Relaxed structures: ZrPtGa5

In ZrPtGa5, every Pt atom was replaced by Co, Cu or Ag. Each began in the structure of ZrPtGa5, and the atoms and the lattice relaxed within its symmetry.

ZrPtGa5 (P4/mmm), relaxed in LDA (GPAW):
{"group": "P4/mmm", "cell": {"a": 4.226, "c": 6.531}, "sites": [["Ga", "1c", 0.5, 0.5, 0], ["Ga", "4i", 0, 0.5, 0.2866], ["Pt", "1b", 0, 0, 0.5], ["Zr", "1a", 0, 0, 0]]}

ZrPtGa5 (P4/mmm), relaxed in r2SCAN (our DFT code):
{"group": "P4/mmm", "cell": {"a": 4.272, "c": 6.642}, "sites": [["Ga", "1c", 0.5, 0.5, 0], ["Ga", "4i", 0, 0.5, 0.2889], ["Pt", "1b", 0, 0, 0.5], ["Zr", "1a", 0, 0, 0]]}

ZrCuGa5 (P4/mmm), relaxed in LDA (GPAW):
{"group": "P4/mmm", "cell": {"a": 4.152, "c": 6.513}, "sites": [["Cu", "1b", 0, 0, 0.5], ["Ga", "1c", 0.5, 0.5, 0], ["Ga", "4i", 0, 0.5, 0.2974], ["Zr", "1a", 0, 0, 0]]}

ZrCuGa5 (P4/mmm), relaxed in r2SCAN (our DFT code):
{"group": "P4/mmm", "cell": {"a": 4.228, "c": 6.555}, "sites": [["Cu", "1b", 0, 0, 0.5], ["Ga", "1c", 0.5, 0.5, 0], ["Ga", "4i", 0, 0.5, 0.2986], ["Zr", "1a", 0, 0, 0]]}

ZrCuGa5 (P4/mmm), relaxed in mBEEF (VASP):
{"group": "P4/mmm", "cell": {"a": 4.201, "c": 6.544}, "sites": [["Cu", "1b", 0, 0, 0.5], ["Ga", "1c", 0.5, 0.5, 0], ["Ga", "4i", 0, 0.5, 0.2969], ["Zr", "1a", 0, 0, 0]]}

ZrAgGa5 (P4/mmm), relaxed in LDA (GPAW):
{"group": "P4/mmm", "cell": {"a": 4.319, "c": 6.5}, "sites": [["Ag", "1b", 0, 0, 0.5], ["Ga", "1c", 0.5, 0.5, 0], ["Ga", "4i", 0, 0.5, 0.282], ["Zr", "1a", 0, 0, 0]]}

ZrAgGa5 (P4/mmm), relaxed in r2SCAN (our DFT code):
{"group": "P4/mmm", "cell": {"a": 4.412, "c": 6.556}, "sites": [["Ag", "1b", 0, 0, 0.5], ["Ga", "1c", 0.5, 0.5, 0], ["Ga", "4i", 0, 0.5, 0.2822], ["Zr", "1a", 0, 0, 0]]}
